Cubic NiAu7 from first principles

This crystal was modelled from Au (Fm-3m) by replacing 12.5% of the Au by Pd in an ordered pattern, then replacing Pd by Ni.

How was it computed?
PBE: plane-wave DFT, gave the structure
PET-OMat-S: machine-learned potential, relaxed for itself
r2SCAN: meta-GGA DFT, relaxed for itself

Computing times, on virtual CPUs of a shared Intel Xeon (Granite Rapids) server
Method | k-points | Work | Runs | Total CPU time
PBE | 8×8×8 | 4 cells of 8 atoms, relaxed, some with phonons and elastic constants | 57 | 1.7 h
r2SCAN | 8×8×8 | 4 cells of 8 atoms, relaxed, some with elastic constants | 31 | 49 min
PET-OMat-S | n/a | 4 cells of 8 atoms, relaxed, some with phonons and elastic constants | 58 | 0.8 min
This crystal was computed as one of a series. A total includes any relaxation, mostly from another method's geometry, and further runs for band edges, spin states, other properties or references, whose cells and meshes can differ.

PBE: This metal's shear constants change too much with the k-mesh or smearing to give. The properties listed below are for a state with no moment on Ni.

Where are the atoms?
data_NiAu7
_symmetry_space_group_name_H-M 'Fm-3m'
_symmetry_Int_Tables_number 225
_cell_length_a 8.187
_cell_length_b 8.187
_cell_length_c 8.187
_cell_angle_alpha 90
_cell_angle_beta 90
_cell_angle_gamma 90
loop_
_atom_site_label
_atom_site_fract_x
_atom_site_fract_y
_atom_site_fract_z
Ni1 0 0 0
Au1 0 0.25 0.25
Au2 0 0 0.5

What is known of its stability?
At 0 K, PBE finds no imaginary vibration at the zone centre. In PBE it is unstable against its elements.

What does the calculation predict?
Property | Method and value
Formation energy (eV/atom) | PBE gives 0.055, PET-OMat-S gives 0.046, r2SCAN gives 0.071
Volume per atom (Å³) | PBE gives 17.15, PET-OMat-S gives 17.09, r2SCAN gives 16.72
Bulk modulus (GPa) | PBE gives 145, PET-OMat-S gives 141, r2SCAN gives 160
Highest phonon at Γ (cm⁻¹) | PBE gives 159, PET-OMat-S gives 159

It has no band gap in PBE, and the states at the Fermi level are mainly Ni d and Au d.